Ba2SrMnS4O2 (I4/mmm)

Ba2SrMnS4O2 was modelled from Ba2CaMnO6 (I4/m) by replacing Ca by Sr, then replacing 66.7% of the O by S in an ordered pattern.

Method
PBEsol: plane-wave DFT (GPAW), gave the structure
SevenNet-l3i5: machine-learned potential, relaxed for itself
OFR2: meta-GGA DFT (VASP), at the PBEsol geometry

Computing times, on virtual CPUs of a shared Intel Xeon server
Method | k-points | One run
PBEsol (GPAW) | 8×8×8 | 6.2 min on 8 CPUs
r2SCAN (VASP) | 8×8×8 | not given
OFR2 (VASP) | 8×8×8 | not given
HSE06 (VASP) | 4×4×4 | not given
SevenNet-l3i5 | n/a | under 1 s on 1 CPU
One run is the wall time to compute the 10-atom cell from scratch, at fixed geometry with those k-points, plus any analysis of its bands, orbitals and charges, which differs between methods.

The cell's proportions changed by 24% as it relaxed. A machine-learned potential finds that this structure, once disturbed, distorts and gains at least 234 meV per atom. The formation energy's elemental references include antiferromagnetic fcc Mn and the S8 molecule. OFR2 is an orbital-free form of r2SCAN, made for metals, which takes the density's Laplacian in place of the kinetic energy density. The density of states is a broadened average over interpolated bands, and can be 20% or more from the value at the Fermi level itself. The spins were started parallel, and another order may lie lower.

Structure
The crystal is tetragonal (I4/mmm). Its primitive cell in extended XYZ format, in Å:
10
Lattice="-2.9312 2.9312 5.1458 2.9312 -2.9312 5.1458 3.6386 3.6386 -5.1458" pbc="T T T"
S 0 0 2.774
S 0 0 7.518
S 1.961 1.961 0
S 1.677 1.677 5.146
O 1.177 -1.177 5.146
O -1.177 1.177 5.146
Sr 0 0 0
Mn 0 0 5.146
Ba 0.354 3.285 2.573
Ba 3.285 0.354 2.573

Properties
Method | Formation energy (eV/atom) | Spin moment per atom (μB) | Volume per atom (Å³) | Density of states within 0.4 eV of E_F (states/eV per atom)
PBEsol | −1.564 | 0.10 | 21.95 | 0.63
SevenNet-l3i5 | n/a | n/a | 22.72 | n/a
OFR2 | n/a | 0.11 | n/a | 0.57

It has no band gap in PBEsol, and the states at the Fermi level are mainly Mn d and S p. PBEsol+DMFT in the program w2dynamics has no result, as its moments came out too far above those with which the cell was relaxed.

Stability
At 0 K, SevenNet-l3i5 finds it unstable, with imaginary vibration at the zone centre (down to 85i cm⁻¹).